Relaxed structures: Ba2CaFeO6

One point defect at a time was put into Ba2CaFeO6: O vacancy; Ba vacancy; Ca-on-Ba antisite. The perfect cell has 30 atoms. Its lattice was held, and the atoms relaxed.

Ba2CaFeO6 (Fm-3m), spin-polarized, relaxed in r2SCAN:
{"group": "Fm-3m", "cell": {"a": 8.226}, "sites": [["Ba", "8c", 0.25, 0.25, 0.25], ["Ca", "4a", 0, 0, 0], ["Fe", "4b", 0, 0, 0.5], ["O", "24e", 0, 0, 0.2759]]}

A neutral O vacancy in Ba2CaFeO6 (Fm-3m), 30-atom cell, spin-polarized, relaxed in r2SCAN:
{"group": "Fmm2", "cell": {"a": 8.226, "b": 24.677, "c": 8.226}, "sites": [["Ba", "8b", 0.25, 0.25, 0.0816], ["Ba", "16e", 0.2452, 0.0895, 0.581], ["Ca", "4a", 0, 0, 0.3423], ["Ca", "8c", 0, 0.168, 0.8326], ["Fe", "4a", 0, 0, 0.8149], ["Fe", "8c", 0, 0.1664, 0.3287], ["O", "4a", 0, 0, 0.6069], ["O", "8c", 0, 0.072, 0.8562], ["O", "8c", 0, 0.0894, 0.3199], ["O", "8c", 0, 0.1633, 0.5572], ["O", "8c", 0, 0.1673, 0.1054], ["O", "8c", 0, 0.2406, 0.3343], ["O", "8d", 0.219, 0, 0.848], ["O", "16e", 0.2252, 0.1659, 0.3314]]}

A neutral O vacancy in Ba2CaFeO6 (Fm-3m), 30-atom cell, spin-polarized, relaxed in PBEsol:
{"group": "Fmm2", "cell": {"a": 8.163, "b": 24.488, "c": 8.163}, "sites": [["Ba", "8b", 0.25, 0.25, 0.0813], ["Ba", "16e", 0.2451, 0.0897, 0.5806], ["Ca", "4a", 0, 0, 0.3418], ["Ca", "8c", 0, 0.168, 0.8322], ["Fe", "4a", 0, 0, 0.8159], ["Fe", "8c", 0, 0.1664, 0.3284], ["O", "4a", 0, 0, 0.6064], ["O", "8c", 0, 0.0724, 0.8576], ["O", "8c", 0, 0.0892, 0.3184], ["O", "8c", 0, 0.1631, 0.5576], ["O", "8c", 0, 0.1675, 0.1044], ["O", "8c", 0, 0.2409, 0.3345], ["O", "8d", 0.2197, 0, 0.85], ["O", "16e", 0.2261, 0.1658, 0.3315]]}

A neutral Ba vacancy in Ba2CaFeO6 (Fm-3m), 30-atom cell, spin-polarized, relaxed in r2SCAN:
{"group": "I-4m2", "cell": {"a": 5.817, "c": 24.677}, "sites": [["Ba", "2d", 0, 0.5, 0.75], ["Ba", "4f", 0, 0.5, 0.085], ["Ba", "4f", 0, 0.5, 0.5796], ["Ca", "2a", 0, 0, 0], ["Ca", "4e", 0, 0, 0.3306], ["Fe", "2b", 0, 0, 0.5], ["Fe", "4e", 0, 0, 0.1628], ["O", "4e", 0, 0, 0.0897], ["O", "4e", 0, 0, 0.2377], ["O", "4e", 0, 0, 0.4246], ["O", "8g", 0.2238, 0.2238, 0.5], ["O", "16j", 0.2169, 0.2256, 0.8354]]}

A neutral Ba vacancy in Ba2CaFeO6 (Fm-3m), 30-atom cell, spin-polarized, relaxed in PBEsol:
{"group": "I-4m2", "cell": {"a": 5.772, "c": 24.488}, "sites": [["Ba", "2d", 0, 0.5, 0.75], ["Ba", "4f", 0, 0.5, 0.0858], ["Ba", "4f", 0, 0.5, 0.5804], ["Ca", "2a", 0, 0, 0], ["Ca", "4e", 0, 0, 0.3296], ["Fe", "2b", 0, 0, 0.5], ["Fe", "4e", 0, 0, 0.1653], ["O", "4e", 0, 0, 0.0901], ["O", "4e", 0, 0, 0.238], ["O", "4e", 0, 0, 0.4243], ["O", "8g", 0.2245, 0.2245, 0.5], ["O", "16j", 0.2177, 0.2283, 0.8364]]}

A neutral Ca-on-Ba antisite in Ba2CaFeO6 (Fm-3m), 30-atom cell, spin-polarized, relaxed in r2SCAN:
30
Lattice="4.1129 -4.1129 0 4.1129 4.1129 0 0 -4.1129 12.3387" pbc="T T T"
O 2.333 -0.055 0.036
Ca 0.071 0.02 0.015
Fe 4.154 0.002 0.028
O 6.027 0.008 0.049
O 4.246 -1.848 0.066
O 4.096 1.834 0.078
O 4.239 -0.075 1.868
Ca 6.144 -1.582 1.988
Ba 2.045 -2.003 2.054
O 3.966 -4.218 2.247
O 4.07 -2.293 4.035
Fe 4.051 -4.123 4.084
O 1.765 -0.019 4.071
Ca 4.034 0.01 4.094
O 6.304 -0.046 4.062
O 4.039 2.26 4.094
O 4.045 -4.112 5.932
Ba 6.122 -2.065 6.136
Ba 2.017 -2.086 6.181
O 4.091 -0.021 6.373
O 4.104 -6.397 8.223
O 1.838 -4.127 8.221
Ca 4.107 -4.131 8.228
O 6.376 -4.134 8.231
O 4.111 -1.862 8.23
Fe 4.107 -0.016 8.226
O 4.123 -0.013 10.078
Ba 2.094 -2.06 10.313
Ba 6.197 -2.084 10.281
O 4.166 -4.119 10.524

A neutral Ca-on-Ba antisite in Ba2CaFeO6 (Fm-3m), 30-atom cell, spin-polarized, relaxed in PBEsol:
30
Lattice="4.0813 -4.0813 0 4.0813 4.0813 0 0 -4.0813 12.2438" pbc="T T T"
O 2.312 -0.092 0.022
Ca 0.073 0.02 0.016
Fe 4.122 0.004 0.022
O 5.99 0.034 0.043
O 4.255 -1.842 0.078
O 4.045 1.827 0.067
O 4.207 -0.063 1.857
Ba 2.026 -1.992 2.043
Ca 6.082 -1.565 1.956
O 3.929 -4.196 2.228
O 4.025 -2.266 4.006
O 6.247 -0.054 4.035
O 1.757 -0.015 4.043
Fe 4.02 -4.089 4.059
Ca 4 0.011 4.063
O 4.02 2.235 4.088
O 4.009 -4.071 5.899
Ba 2 -2.07 6.132
Ba 6.074 -2.045 6.085
O 4.06 -0.027 6.318
O 4.068 -6.341 8.155
O 1.831 -4.091 8.158
Ca 4.075 -4.099 8.164
O 6.32 -4.107 8.166
O 4.084 -1.854 8.173
Fe 4.076 -0.015 8.162
O 4.09 -0.008 10.008
Ba 6.15 -2.07 10.198
Ba 2.079 -2.041 10.232
O 4.142 -4.096 10.431
